Relaxed structures: PdMn7

Biaxial strain was applied to PdMn7 in the (001) plane. Positive strain is tensile. The atoms and the rest of the lattice relaxed, so that the only stress is the imposed one.

PdMn7 (Fm-3m), spin-polarized, relaxed in PBEsol (our DFT code):
{"group": "Fm-3m", "cell": {"a": 7.057}, "sites": [["Mn", "4b", 0, 0, 0.5], ["Mn", "24d", 0, 0.25, 0.25], ["Pd", "4a", 0, 0, 0]]}

PdMn7 (Fm-3m), spin-polarized, relaxed in r2SCAN (VASP) (doubtful):
{"group": "Fm-3m", "cell": {"a": 7.903}, "sites": [["Mn", "4b", 0, 0, 0.5], ["Mn", "24d", 0, 0.25, 0.25], ["Pd", "4a", 0, 0, 0]]}

PdMn7 (Fm-3m), -1% biaxial strain in the (001) plane, spin-polarized, relaxed in PBEsol (our DFT code) (doubtful):
{"group": "I4/mmm", "cell": {"a": 4.94, "c": 7.247}, "sites": [["Mn", "2b", 0, 0, 0.5], ["Mn", "4c", 0, 0.5, 0], ["Mn", "8f", 0.25, 0.25, 0.25], ["Pd", "2a", 0, 0, 0]]}

PdMn7 (Fm-3m), -1% biaxial strain in the (001) plane, spin-polarized, relaxed in r2SCAN (VASP) (doubtful):
{"group": "I4/mmm", "cell": {"a": 5.533, "c": 8.073}, "sites": [["Mn", "2b", 0, 0, 0.5], ["Mn", "4c", 0, 0.5, 0], ["Mn", "8f", 0.25, 0.25, 0.25], ["Pd", "2a", 0, 0, 0]]}

PdMn7 (Fm-3m), -2% biaxial strain in the (001) plane, spin-polarized, relaxed in PBEsol (our DFT code) (doubtful):
{"group": "I4/mmm", "cell": {"a": 4.89, "c": 7.317}, "sites": [["Mn", "2b", 0, 0, 0.5], ["Mn", "4c", 0, 0.5, 0], ["Mn", "8f", 0.25, 0.25, 0.25], ["Pd", "2a", 0, 0, 0]]}

PdMn7 (Fm-3m), -2% biaxial strain in the (001) plane, spin-polarized, relaxed in r2SCAN (VASP) (doubtful):
{"group": "I4/mmm", "cell": {"a": 5.477, "c": 8.213}, "sites": [["Mn", "2b", 0, 0, 0.5], ["Mn", "4c", 0, 0.5, 0], ["Mn", "8f", 0.25, 0.25, 0.25], ["Pd", "2a", 0, 0, 0]]}

PdMn7 (Fm-3m), -3% biaxial strain in the (001) plane, spin-polarized, relaxed in PBEsol (our DFT code) (doubtful):
{"group": "I4/mmm", "cell": {"a": 4.84, "c": 7.39}, "sites": [["Mn", "2b", 0, 0, 0.5], ["Mn", "4c", 0, 0.5, 0], ["Mn", "8f", 0.25, 0.25, 0.25], ["Pd", "2a", 0, 0, 0]]}

PdMn7 (Fm-3m), -3% biaxial strain in the (001) plane, spin-polarized, relaxed in LDA (GPAW) (doubtful):
{"group": "I4/mmm", "cell": {"a": 4.789, "c": 7.251}, "sites": [["Mn", "2b", 0, 0, 0.5], ["Mn", "4c", 0, 0.5, 0], ["Mn", "8f", 0.25, 0.25, 0.25], ["Pd", "2a", 0, 0, 0]]}

PdMn7 (Fm-3m), -3% biaxial strain in the (001) plane, spin-polarized, relaxed in r2SCAN (VASP) (doubtful):
{"group": "I4/mmm", "cell": {"a": 5.421, "c": 8.329}, "sites": [["Mn", "2b", 0, 0, 0.5], ["Mn", "4c", 0, 0.5, 0], ["Mn", "8f", 0.25, 0.25, 0.25], ["Pd", "2a", 0, 0, 0]]}
